Magnetic moments of LuNi9Si4 (I4/mcm)

The starting structure is that of YCo9Si4 (I4/mcm), with Co replaced by Ni, and Y replaced by Lu.

VASP relaxed the atoms and the lattice in PBE, with PBE PAW potentials (Si, Ni_pv, Lu_3), a 520 eV cutoff, Gaussian smearing of 0.1 eV and 5×5×5 k-points along the computed cell's own vectors. The spins are collinear and spin–orbit coupling is left out, so no moment has an orbital part. An atom's moment is the part within a sphere round it, so the atoms' moments needn't add up to the cell's.

Computing times, on virtual CPUs of a shared Intel Xeon server
Method | k-points | Work | Runs | Total CPU time
PBE (VASP) | 5×5×5 | 1 cell of 28 atoms, relaxed | 2 | 2.9 h
A total includes any relaxation, mostly from another method's geometry, and further runs for band edges, spin states, other properties or references, whose cells and meshes can differ.

The PBE formation energy is against the pure elements, each relaxed by the same method, and has no fitted corrections. In a test on known compounds, such values lay typically 0.05 eV per atom from measured enthalpies, and over 0.18 in one case of ten. It doesn't show whether the crystal is stable against other compounds.

The crystal is tetragonal, I4/mcm (No. 140), with a = 7.746 Å, c = 11.377 Å. These and the sites are of the conventional cell, and the computed one has 28 atoms.

Element | Site | Position | Spin moment in PBE (μB)
Si | 16l | 0.1693, 0.3307, 0.1185 | 0.00
Ni | 16k | 0.2014, 0.0700, 0 | 0.00
Ni | 16l | 0.3663, 0.1337, 0.1856 | 0.00
Ni | 4d | 0, 1/2, 0 | 0.00
Lu | 4a | 0, 0, 1/4 | 0.00

Property | Method and value
Net spin moment of the 28-atom cell | PBE gives 0.00 μB
Formation energy | PBE gives −0.565 eV/atom
Volume | PBE gives 12.19 Å³ per atom

In PBE the state given has no atom with a moment of 0.1 μB or more, and no gap or one of under 0.1 eV. Its spins started with sizes of 1.5 μB on Ni. The crystal was relaxed from a start with parallel spins. No antiparallel start was tried, and one might keep its moments. The relaxation kept the symmetry of the atoms and their starting spins. Any distortions of under 0.02 Å were then averaged out.